Relaxed structures: Na2GeN2

Biaxial strain was applied to Na2GeN2 in the (100) plane. Positive strain is tensile. The atoms and the rest of the lattice relaxed, so that the only stress is the imposed one.

Na2GeN2 (I4/mmm), relaxed in HSE06 (our DFT code):
{"group": "I4/mmm", "cell": {"a": 3.637, "c": 12.493}, "sites": [["Ge", "2a", 0, 0, 0], ["N", "4e", 0, 0, 0.1347], ["Na", "4e", 0, 0, 0.3277]]}

Na2GeN2 (I4/mmm), relaxed in SOGGA (VASP):
{"group": "I4/mmm", "cell": {"a": 3.59, "c": 12.45}, "sites": [["Ge", "2a", 0, 0, 0], ["N", "4e", 0, 0, 0.1359], ["Na", "4e", 0, 0, 0.3299]]}

Na2GeN2 (I4/mmm), relaxed in HSEsol (our DFT code):
{"group": "I4/mmm", "cell": {"a": 3.59, "c": 12.424}, "sites": [["Ge", "2a", 0, 0, 0], ["N", "4e", 0, 0, 0.1348], ["Na", "4e", 0, 0, 0.3275]]}

Na2GeN2 (I4/mmm), -1.5% biaxial strain in the (100) plane, relaxed in HSE06 (our DFT code):
{"group": "C2/m", "cell": {"a": 12.836, "b": 3.583, "c": 3.662, "beta": 106.53}, "sites": [["Ge", "2a", 0, 0, 0], ["N", "4i", 0.1364, 0, 0.137], ["Na", "4i", 0.1719, 0.5, 0.6721]]}

Na2GeN2 (I4/mmm), -1.5% biaxial strain in the (100) plane, relaxed in PBEsol (our DFT code):
{"group": "C2/m", "cell": {"a": 12.808, "b": 3.548, "c": 3.631, "beta": 106.45}, "sites": [["Ge", "2a", 0, 0, 0], ["N", "4i", 0.1378, 0, 0.138], ["Na", "4i", 0.1701, 0.5, 0.6701]]}

Na2GeN2 (I4/mmm), -1.5% biaxial strain in the (100) plane, relaxed in r2SCAN (our DFT code):
{"group": "C2/m", "cell": {"a": 12.783, "b": 3.562, "c": 3.643, "beta": 106.54}, "sites": [["Ge", "2a", 0, 0, 0], ["N", "4i", 0.1375, 0, 0.1377], ["Na", "4i", 0.1704, 0.5, 0.6705]]}

Na2GeN2 (I4/mmm), -1.5% biaxial strain in the (100) plane, relaxed in SOGGA (VASP):
{"group": "C2/m", "cell": {"a": 12.784, "b": 3.536, "c": 3.62, "beta": 106.41}, "sites": [["Ge", "2a", 0, 0, 0], ["N", "4i", 0.1376, 0, 0.1383], ["Na", "4i", 0.1697, 0.5, 0.6701]]}

Na2GeN2 (I4/mmm), -1.5% biaxial strain in the (100) plane, relaxed in HSEsol (our DFT code):
{"group": "C2/m", "cell": {"a": 12.755, "b": 3.536, "c": 3.616, "beta": 106.4}, "sites": [["Ge", "2a", 0, 0, 0], ["N", "4i", 0.1365, 0, 0.1374], ["Na", "4i", 0.1721, 0.5, 0.6723]]}

Na2GeN2 (I4/mmm), -0.75% biaxial strain in the (100) plane, relaxed in HSE06 (our DFT code):
{"group": "C2/m", "cell": {"a": 12.924, "b": 3.61, "c": 3.649, "beta": 106.37}, "sites": [["Ge", "2a", 0, 0, 0], ["N", "4i", 0.1355, 0, 0.1359], ["Na", "4i", 0.1722, 0.5, 0.6722]]}

Na2GeN2 (I4/mmm), -0.75% biaxial strain in the (100) plane, relaxed in PBEsol (our DFT code):
{"group": "C2/m", "cell": {"a": 12.894, "b": 3.575, "c": 3.616, "beta": 106.27}, "sites": [["Ge", "2a", 0, 0, 0], ["N", "4i", 0.1369, 0, 0.1371], ["Na", "4i", 0.1703, 0.5, 0.6704]]}

Na2GeN2 (I4/mmm), -0.75% biaxial strain in the (100) plane, relaxed in r2SCAN (our DFT code):
{"group": "C2/m", "cell": {"a": 12.869, "b": 3.59, "c": 3.629, "beta": 106.36}, "sites": [["Ge", "2a", 0, 0, 0], ["N", "4i", 0.1366, 0, 0.1368], ["Na", "4i", 0.1707, 0.5, 0.6707]]}

Na2GeN2 (I4/mmm), -0.75% biaxial strain in the (100) plane, relaxed in SOGGA (VASP):
{"group": "C2/m", "cell": {"a": 12.87, "b": 3.563, "c": 3.604, "beta": 106.24}, "sites": [["Ge", "2a", 0, 0, 0], ["N", "4i", 0.1367, 0, 0.1372], ["Na", "4i", 0.17, 0.5, 0.6704]]}

Na2GeN2 (I4/mmm), -0.75% biaxial strain in the (100) plane, relaxed in HSEsol (our DFT code):
{"group": "C2/m", "cell": {"a": 12.842, "b": 3.562, "c": 3.603, "beta": 106.25}, "sites": [["Ge", "2a", 0, 0, 0], ["N", "4i", 0.1357, 0, 0.1362], ["Na", "4i", 0.1724, 0.5, 0.6725]]}

Na2GeN2 (I4/mmm), +0.75% biaxial strain in the (100) plane, relaxed in HSE06 (our DFT code):
{"group": "C2/m", "cell": {"a": 13.098, "b": 3.665, "c": 3.626, "beta": 106.06}, "sites": [["Ge", "2a", 0, 0, 0], ["N", "4i", 0.1339, 0, 0.134], ["Na", "4i", 0.1723, 0.5, 0.6723]]}

Na2GeN2 (I4/mmm), +0.75% biaxial strain in the (100) plane, relaxed in PBEsol (our DFT code):
{"group": "Immm", "cell": {"a": 3.589, "b": 3.629, "c": 12.564}, "sites": [["Ge", "2a", 0, 0, 0], ["N", "4i", 0, 0, 0.1353], ["Na", "4i", 0, 0, 0.3296]]}

Na2GeN2 (I4/mmm), +0.75% biaxial strain in the (100) plane, relaxed in r2SCAN (our DFT code):
{"group": "Immm", "cell": {"a": 3.605, "b": 3.644, "c": 12.535}, "sites": [["Ge", "2a", 0, 0, 0], ["N", "4i", 0, 0, 0.135], ["Na", "4i", 0, 0, 0.3291]]}

Na2GeN2 (I4/mmm), +0.75% biaxial strain in the (100) plane, relaxed in SOGGA (VASP):
{"group": "C2/m", "cell": {"a": 13.043, "b": 3.617, "c": 3.577, "beta": 105.9}, "sites": [["Ge", "2a", 0, 0, 0], ["N", "4i", 0.1351, 0, 0.1354], ["Na", "4i", 0.1701, 0.5, 0.6705]]}

Na2GeN2 (I4/mmm), +0.75% biaxial strain in the (100) plane, relaxed in HSEsol (our DFT code):
{"group": "Immm", "cell": {"a": 3.578, "b": 3.616, "c": 12.515}, "sites": [["Ge", "2a", 0, 0, 0], ["N", "4i", 0, 0, 0.134], ["Na", "4i", 0, 0, 0.3275]]}

Na2GeN2 (I4/mmm), +1.5% biaxial strain in the (100) plane, relaxed in HSE06 (our DFT code):
{"group": "Immm", "cell": {"a": 3.616, "b": 3.692, "c": 12.681}, "sites": [["Ge", "2a", 0, 0, 0], ["N", "4i", 0, 0, 0.1331], ["Na", "4i", 0, 0, 0.3279]]}

Na2GeN2 (I4/mmm), +1.5% biaxial strain in the (100) plane, relaxed in PBEsol (our DFT code):
{"group": "C2/m", "cell": {"a": 13.153, "b": 3.656, "c": 3.577, "beta": 105.77}, "sites": [["Ge", "2a", 0, 0, 0], ["N", "4i", 0.1344, 0, 0.1345], ["Na", "4i", 0.1703, 0.5, 0.6704]]}

Na2GeN2 (I4/mmm), +1.5% biaxial strain in the (100) plane, relaxed in r2SCAN (our DFT code):
{"group": "Immm", "cell": {"a": 3.594, "b": 3.671, "c": 12.628}, "sites": [["Ge", "2a", 0, 0, 0], ["N", "4i", 0, 0, 0.1341], ["Na", "4i", 0, 0, 0.3291]]}

Na2GeN2 (I4/mmm), +1.5% biaxial strain in the (100) plane, relaxed in SOGGA (VASP):
{"group": "C2/m", "cell": {"a": 13.129, "b": 3.644, "c": 3.565, "beta": 105.74}, "sites": [["Ge", "2a", 0, 0, 0], ["N", "4i", 0.1342, 0, 0.1345], ["Na", "4i", 0.17, 0.5, 0.6703]]}

Na2GeN2 (I4/mmm), +1.5% biaxial strain in the (100) plane, relaxed in HSEsol (our DFT code):
{"group": "Immm", "cell": {"a": 3.568, "b": 3.643, "c": 12.609}, "sites": [["Ge", "2a", 0, 0, 0], ["N", "4i", 0, 0, 0.1332], ["Na", "4i", 0, 0, 0.3276]]}

Na2GeN2 (I4/mmm), +1.5% biaxial strain in the (100) plane, other dimensions held, relaxed in HSE06 (our DFT code):
{"group": "Immm", "cell": {"a": 3.637, "b": 3.692, "c": 12.681}, "sites": [["Ge", "2a", 0, 0, 0], ["N", "4i", 0, 0, 0.1331], ["Na", "4i", 0, 0, 0.3279]]}

Na2GeN2 (I4/mmm), +1.5% biaxial strain in the (100) plane, other dimensions held, relaxed in PBEsol (our DFT code):
{"group": "Immm", "cell": {"a": 3.602, "b": 3.656, "c": 12.658}, "sites": [["Ge", "2a", 0, 0, 0], ["N", "4i", 0, 0, 0.1344], ["Na", "4i", 0, 0, 0.3297]]}

Na2GeN2 (I4/mmm), +1.5% biaxial strain in the (100) plane, other dimensions held, relaxed in r2SCAN (our DFT code):
{"group": "Immm", "cell": {"a": 3.617, "b": 3.671, "c": 12.628}, "sites": [["Ge", "2a", 0, 0, 0], ["N", "4i", 0, 0, 0.1342], ["Na", "4i", 0, 0, 0.3291]]}

Na2GeN2 (I4/mmm), +1.5% biaxial strain in the (100) plane, other dimensions held, relaxed in SOGGA (VASP):
{"group": "Immm", "cell": {"a": 3.59, "b": 3.644, "c": 12.637}, "sites": [["Ge", "2a", 0, 0, 0], ["N", "4i", 0, 0, 0.1342], ["Na", "4i", 0, 0, 0.33]]}

Na2GeN2 (I4/mmm), +1.5% biaxial strain in the (100) plane, other dimensions held, relaxed in HSEsol (our DFT code):
{"group": "Immm", "cell": {"a": 3.589, "b": 3.643, "c": 12.609}, "sites": [["Ge", "2a", 0, 0, 0], ["N", "4i", 0, 0, 0.1332], ["Na", "4i", 0, 0, 0.3276]]}
